Relaxed structures: AuCu

In AuCu, every Cu atom was replaced by Mn, Ni or Ag. Each began in the structure of AuCu, and the atoms and the lattice relaxed within its symmetry.

AuCu (Pmmn), relaxed in PBEsol (VASP) (doubtful):
{"group": "Pmmn", "origin": 2, "cell": {"a": 2.801, "b": 3.574, "c": 5.728}, "sites": [["Au", "2a", 0.25, 0.25, 0.6513], ["Cu", "2a", 0.25, 0.25, 0.1094]]}

AuMn (P4/nmm), spin-polarized, not the ground state, relaxed in PBEsol (VASP):
{"group": "P4/nmm", "origin": 2, "cell": {"a": 3.284, "c": 5.705}, "sites": [["Au", "2c", 0.25, 0.25, 0.6453], ["Mn", "2c", 0.25, 0.25, 0.1296]]}

AuNi (P4/nmm), spin-polarized, relaxed in PBEsol (VASP):
{"group": "P4/nmm", "origin": 2, "cell": {"a": 2.794, "c": 7.025}, "sites": [["Au", "2c", 0.25, 0.25, 0.6543], ["Ni", "2c", 0.25, 0.25, 0.0943]]}

AuAg (Pmmn), held on the lattice of AuCu, relaxed in PBEsol (VASP):
{"group": "Pmmn", "origin": 2, "cell": {"a": 2.801, "b": 3.574, "c": 5.727}, "sites": [["Ag", "2a", 0.25, 0.25, 0.1217], ["Au", "2a", 0.25, 0.25, 0.6292]]}
